ZrTaV4 (Pmma)

ZrTaV4 was built from TaV2 (Fd-3m) by making a 2 + 2 superlattice of Ta and Zr (001) planes.

We optimised the atoms and lattice with plane-wave PBEsol, keeping the symmetry. For comparison we relaxed it with the hybrid HSE06 and the machine-learned potential PET-MAD-S 1.6.

Computing times, on virtual CPUs of a shared AMD EPYC server
Method | k-points | One run
PBEsol | 6×6×4 | 62 s on 1 CPU
r2SCAN | 6×6×4 | 55 s on 1 CPU
HSE06 | 6×6×4 | 78 s on 6 CPUs
PET-MAD-S 1.6 | n/a | under 1 s on 1 CPU
One run is the wall time to compute the 12-atom cell from scratch, at fixed geometry with those k-points, plus any analysis of its bands, orbitals and charges, which differs between methods.

HSE06 tends to make a metal's bands too wide and its moments too large, so a GGA is often nearer to measurement. The density of states is a broadened average over interpolated bands, and can be 20% or more from the value at the Fermi level itself. A review of the runs doubts the density of states, shear modulus and bulk modulus from HSE06 and r2SCAN, as this method may have relaxed the cell to another structure than the given one.

The crystal is orthorhombic (Pmma). Its primitive cell in JSON:
{"lattice_angstrom": [[5.0784, 0.0, 0.0], [0.0, 5.0203, 0.0], [0.0, 0.0, 7.1808]], "species": ["V", "V", "V", "V", "V", "V", "V", "V", "Zr", "Zr", "Ta", "Ta"], "fractional": [[0.7416, 0.0, 0.1148], [0.2584, 0.5, 0.6352], [0.5, 0.75, 0.375], [0.0, 0.25, 0.875], [0.2584, 0.0, 0.1148], [0.7416, 0.5, 0.6352], [0.5, 0.25, 0.375], [0.0, 0.75, 0.875], [0.0, 0.5, 0.2466], [0.0, 0.0, 0.5034], [0.5, 0.0, 0.7536], [0.5, 0.5, 0.9964]]}

Property | PBEsol | HSE06 | PET-MAD-S 1.6
Formation energy (eV/atom) | −0.020 | −0.026 | −0.021
Volume per atom (Å³) | 15.26 | 15.56 | 15.75
Bulk modulus (GPa) | 175 | 176 | 137
Density of states within 0.4 eV of E_F (states/eV per atom) | 1.48 | 0.99 | n/a
Shear modulus (GPa) | 23 | 41 | 50

It has no band gap in PBEsol, and the states at the Fermi level are mainly V d. It has none in HSE06 either.

At 0 K, PBEsol finds no imaginary vibration at the zone centre.